Relaxed structures: Sc3InAlN5

In Sc3InAlN5, every Al atom was replaced by Ga or Y. Each began in the structure of Sc3InAlN5, and the atoms and the lattice relaxed within its symmetry.

Sc3InAlN5 (R3m), relaxed in r2SCAN (our DFT code):
{"group": "R3m", "cell": {"a": 3.157, "c": 38.283}, "sites": [["Al", "3a", 0, 0, 0.6003], ["In", "3a", 0, 0, 0.8009], ["N", "3a", 0, 0, 0.0981], ["N", "3a", 0, 0, 0.2963], ["N", "3a", 0, 0, 0.5038], ["N", "3a", 0, 0, 0.6976], ["N", "3a", 0, 0, 0.9042], ["Sc", "3a", 0, 0, 0.2035], ["Sc", "3a", 0, 0, 0.3984], ["Sc", "3a", 0, 0, 0.9968]]}

Sc3InAlN5 (R3m), relaxed in PBEsol (our DFT code):
{"group": "R3m", "cell": {"a": 3.145, "c": 38.06}, "sites": [["Al", "3a", 0, 0, 0.3997], ["In", "3a", 0, 0, 0.1991], ["N", "3a", 0, 0, 0.0959], ["N", "3a", 0, 0, 0.3024], ["N", "3a", 0, 0, 0.496], ["N", "3a", 0, 0, 0.7035], ["N", "3a", 0, 0, 0.9022], ["Sc", "3a", 0, 0, 0.0031], ["Sc", "3a", 0, 0, 0.6016], ["Sc", "3a", 0, 0, 0.7965]]}

Sc3InAlN5 (R3m), relaxed in MS1 (VASP):
{"group": "R3m", "cell": {"a": 3.171, "c": 38.446}, "sites": [["Al", "3a", 0, 0, 0.3998], ["In", "3a", 0, 0, 0.1991], ["N", "3a", 0, 0, 0.0957], ["N", "3a", 0, 0, 0.3024], ["N", "3a", 0, 0, 0.4961], ["N", "3a", 0, 0, 0.7039], ["N", "3a", 0, 0, 0.9019], ["Sc", "3a", 0, 0, 0.0032], ["Sc", "3a", 0, 0, 0.6015], ["Sc", "3a", 0, 0, 0.7964]]}

Sc3InGaN5 (R3m), relaxed in r2SCAN (our DFT code):
{"group": "R3m", "cell": {"a": 3.186, "c": 38.304}, "sites": [["Ga", "3a", 0, 0, 0.6002], ["In", "3a", 0, 0, 0.8008], ["N", "3a", 0, 0, 0.0981], ["N", "3a", 0, 0, 0.2976], ["N", "3a", 0, 0, 0.5035], ["N", "3a", 0, 0, 0.698], ["N", "3a", 0, 0, 0.9028], ["Sc", "3a", 0, 0, 0.203], ["Sc", "3a", 0, 0, 0.3986], ["Sc", "3a", 0, 0, 0.9973]]}

Sc3InGaN5 (R3m), relaxed in PBEsol (our DFT code):
{"group": "R3m", "cell": {"a": 3.175, "c": 38.065}, "sites": [["Ga", "3a", 0, 0, 0.3997], ["In", "3a", 0, 0, 0.1993], ["N", "3a", 0, 0, 0.0973], ["N", "3a", 0, 0, 0.302], ["N", "3a", 0, 0, 0.4963], ["N", "3a", 0, 0, 0.7022], ["N", "3a", 0, 0, 0.9022], ["Sc", "3a", 0, 0, 0.0027], ["Sc", "3a", 0, 0, 0.6014], ["Sc", "3a", 0, 0, 0.7969]]}

Sc3InGaN5 (R3m), relaxed in MS1 (VASP):
{"group": "R3m", "cell": {"a": 3.203, "c": 38.462}, "sites": [["Ga", "3a", 0, 0, 0.3999], ["In", "3a", 0, 0, 0.1992], ["N", "3a", 0, 0, 0.0971], ["N", "3a", 0, 0, 0.302], ["N", "3a", 0, 0, 0.4965], ["N", "3a", 0, 0, 0.7024], ["N", "3a", 0, 0, 0.9018], ["Sc", "3a", 0, 0, 0.0028], ["Sc", "3a", 0, 0, 0.6013], ["Sc", "3a", 0, 0, 0.797]]}

Sc3InYN5 (R3m), relaxed in r2SCAN (our DFT code):
{"group": "R3m", "cell": {"a": 3.271, "c": 39.733}, "sites": [["In", "3a", 0, 0, 0.2008], ["N", "3a", 0, 0, 0.103], ["N", "3a", 0, 0, 0.2987], ["N", "3a", 0, 0, 0.4999], ["N", "3a", 0, 0, 0.6967], ["N", "3a", 0, 0, 0.9018], ["Sc", "3a", 0, 0, 0.5995], ["Sc", "3a", 0, 0, 0.8022], ["Sc", "3a", 0, 0, 0.9976], ["Y", "3a", 0, 0, 0.3998]]}

Sc3InYN5 (R3m), relaxed in MS1 (VASP):
{"group": "R3m", "cell": {"a": 3.285, "c": 39.881}, "sites": [["In", "3a", 0, 0, 0.7992], ["N", "3a", 0, 0, 0.0983], ["N", "3a", 0, 0, 0.3031], ["N", "3a", 0, 0, 0.5002], ["N", "3a", 0, 0, 0.7013], ["N", "3a", 0, 0, 0.8972], ["Sc", "3a", 0, 0, 0.0022], ["Sc", "3a", 0, 0, 0.1979], ["Sc", "3a", 0, 0, 0.4005], ["Y", "3a", 0, 0, 0.6001]]}
